Relaxed structures: NiSi2

In NiSi2, one Ni atom in 8 was replaced by Mn, Ru or Pd. All runs used one cell of 24 atoms, in which the atoms and the lattice relaxed.

Mn substituting for Ni in NiSi2 (Fm-3m), 1 in 8, relaxed in PBE (VASP):
{"group": "Fm-3m", "cell": {"a": 10.851}, "sites": [["Mn", "4a", 0, 0, 0], ["Ni", "4b", 0, 0, 0.5], ["Ni", "24d", 0, 0.25, 0.25], ["Si", "32f", 0.1228, 0.1228, 0.1228], ["Si", "32f", 0.1262, 0.1262, 0.3738]]}

Ru substituting for Ni in NiSi2 (Fm-3m), 1 in 8, relaxed in PBE (VASP):
{"group": "Fm-3m", "cell": {"a": 10.938}, "sites": [["Ni", "4b", 0, 0, 0.5], ["Ni", "24d", 0, 0.25, 0.25], ["Ru", "4a", 0, 0, 0], ["Si", "32f", 0.1258, 0.1258, 0.3742], ["Si", "32f", 0.1268, 0.1268, 0.1268]]}

Pd substituting for Ni in NiSi2 (Fm-3m), 1 in 8, relaxed in PBE (VASP):
{"group": "Fm-3m", "cell": {"a": 10.99}, "sites": [["Ni", "4b", 0, 0, 0.5], ["Ni", "24d", 0, 0.25, 0.25], ["Pd", "4a", 0, 0, 0], ["Si", "32f", 0.1248, 0.1248, 0.3752], ["Si", "32f", 0.1294, 0.1294, 0.1294]]}
